Computed properties of NiAu5 (C2/m)

The starting structure is a calculated one from the Alexandria database (agm003196057).

r2SCAN: meta-GGA DFT (VASP), gave the structure
PBEsol: plane-wave DFT (VASP), relaxed for itself
PET-OMat-S: machine-learned potential, relaxed for itself

Computing times, on virtual CPUs of a shared Intel Xeon server
Method | k-points | One run
r2SCAN (VASP) | 14×14×6 | not given
r2SCAN (GPAW) | 14×14×6 | 15 min on 8 CPUs
PBEsol (VASP) | 14×14×6 | not given
PET-OMat-S | n/a | under 1 s on 1 CPU
One run is the wall time to compute the 6-atom cell from scratch, at fixed geometry with those k-points, plus any analysis of its bands, orbitals and charges, which differs between methods.

The properties listed below are for a state with no moment on Ni. The density of states is a broadened average over interpolated bands, and can be 20% or more from the value at the Fermi level itself.

data_NiAu5
_symmetry_space_group_name_H-M 'C2/m'
_symmetry_Int_Tables_number 12
_cell_length_a 9.662
_cell_length_b 2.956
_cell_length_c 7.481
_cell_angle_alpha 90
_cell_angle_beta 112.65
_cell_angle_gamma 90
loop_
_atom_site_label
_atom_site_fract_x
_atom_site_fract_y
_atom_site_fract_z
Ni1 0 0 0
Au1 0 0 0.5
Au2 0.6675 0 0.314
Au3 0.3475 0 0.1546

Property | Method and value
Formation energy (eV/atom) | r2SCAN gives 0.057, PBEsol gives 0.043, PET-OMat-S gives 0.032
Volume per atom (Å³) | r2SCAN gives 16.43, PBEsol gives 15.93, PET-OMat-S gives 16.77
Bulk modulus (GPa) | PET-OMat-S gives 142
Density of states at E_F (states/eV per atom) | r2SCAN gives 0.42, PBEsol gives 0.46

It has no band gap in r2SCAN, and the states at the Fermi level are mainly Ni d and Au d.

At 0 K, PET-OMat-S finds a vibration that is very soft or unstable. In r2SCAN it is unstable against its elements.